Ni5Cu7 (Cmmm)

The starting structure is a calculated one from the Alexandria database (agm005538274).

Method
Structure relaxed by PBEsol in a DFT program. Relaxed separately: the hybrid HSE06, the machine-learned potential SevenNet-l3i5 and r2SCAN.

Computing times, on virtual CPUs of a shared AMD EPYC server
Method | k-points | One run
PBEsol | 7×7×9 | 88 s on 2 CPUs
r2SCAN | 7×7×9 | 2.1 min on 2 CPUs
HSE06 | 7×7×9 | 2.2 min on 16 CPUs
HSE12s | 7×7×9 | 4.4 min on 16 CPUs
SevenNet-l3i5 | n/a | under 1 s on 1 CPU
PBEsol+DMFT (w2dynamics) | 10×8×8 | not given
One run is the wall time to compute the 12-atom cell from scratch, at fixed geometry with those k-points, plus any analysis of its bands, orbitals and charges, which differs between methods. DMFT's k-points and times are for primitive cells, which can have fewer atoms, and one run covers its bands and all the iterations of its loop.

HSE06 tends to make a metal's bands too wide and its moments too large, so a GGA is often nearer to measurement. The density of states is a broadened average over interpolated bands, and can be 20% or more from the value at the Fermi level itself. The spins were started parallel, and another order may lie lower.

Structure
The crystal is orthorhombic (Cmmm). Its primitive cell in extended XYZ format, in Å:
12
Lattice="2.4897 -7.4564 0 2.4897 7.4564 0 0 0 3.5097" pbc="T T T"
Ni 0 0 0
Ni 1.245 3.728 1.755
Ni 1.245 -3.728 1.755
Ni 2.49 -4.952 0
Ni 2.49 4.952 0
Cu 2.49 0 0
Cu 2.49 -2.501 0
Cu 2.49 2.501 0
Cu 1.231 1.251 1.755
Cu 3.748 -1.251 1.755
Cu 1.231 -1.251 1.755
Cu 3.748 1.251 1.755

Stability
At 0 K, PBEsol finds no imaginary vibration at the zone centre.

Properties
Property | PBEsol | HSE06 | SevenNet-l3i5 | r2SCAN
Formation energy (eV/atom) | 0.020 | n/a | 0.003 | n/a
Spin moment per atom (μB) | 0.09 | 0.25 | n/a | 0.19
Volume per atom (Å³) | 10.86 | n/a | 11.24 | n/a
Bulk modulus (GPa) | 194 | n/a | 179 | n/a
Density of states within 0.4 eV of E_F (states/eV per atom) | 0.95 | 0.31 | n/a | 0.70
Shear modulus (GPa) | 76 | n/a | 61 | n/a

It has no band gap in PBEsol, and the states at the Fermi level are mainly Ni d. It has none in HSE06 or HSE12s either. The hybrid HSE12s in a DFT program disagrees on the spin moment per atom, giving 0.41 μB. Dynamical mean-field theory (PBEsol+DMFT in w2dynamics; U = 8.5 eV and J = 0.93 eV on Ni d) describes the paramagnet at 600 K. Such results depend on U and J. The paramagnet is a Fermi liquid. It has a mass enhancement of 1.9 and no large unscreened d moment.